Relaxed structures: Si3C2Ge

In Si3C2Ge at 2 GPa, every Si atom was replaced by Sn or Pb. Each began in the structure of Si3C2Ge, and the atoms and the lattice relaxed at 2 GPa within its symmetry.

Si3C2Ge (P3m1), at 2 GPa, relaxed in PBEsol (GPAW):
{"group": "P3m1", "cell": {"a": 3.189, "c": 8.728}, "sites": [["C", "1b", "1/3", "2/3", 0.3573], ["C", "1c", "2/3", "1/3", 0.6418], ["Ge", "1a", 0, 0, 0.9808], ["Si", "1a", 0, 0, 0.7054], ["Si", "1b", "1/3", "2/3", 0.1417], ["Si", "1c", "2/3", "1/3", 0.4231]]}

Sn3C2Ge (P3m1), at 2 GPa, relaxed in PBEsol (GPAW):
{"group": "P3m1", "cell": {"a": 3.686, "c": 9.68}, "sites": [["C", "1b", "1/3", "2/3", 0.3528], ["C", "1c", "2/3", "1/3", 0.6469], ["Ge", "1a", 0, 0, 0.9864], ["Sn", "1a", 0, 0, 0.7149], ["Sn", "1b", "1/3", "2/3", 0.1281], ["Sn", "1c", "2/3", "1/3", 0.4208]]}

Pb3C2Ge (P3m1), at 2 GPa, relaxed in PBEsol (GPAW):
{"group": "P3m1", "cell": {"a": 3.871, "c": 10.021}, "sites": [["C", "1b", "1/3", "2/3", 0.3509], ["C", "1c", "2/3", "1/3", 0.649], ["Ge", "1a", 0, 0, 0.9884], ["Pb", "1a", 0, 0, 0.7155], ["Pb", "1b", "1/3", "2/3", 0.1262], ["Pb", "1c", "2/3", "1/3", 0.4201]]}
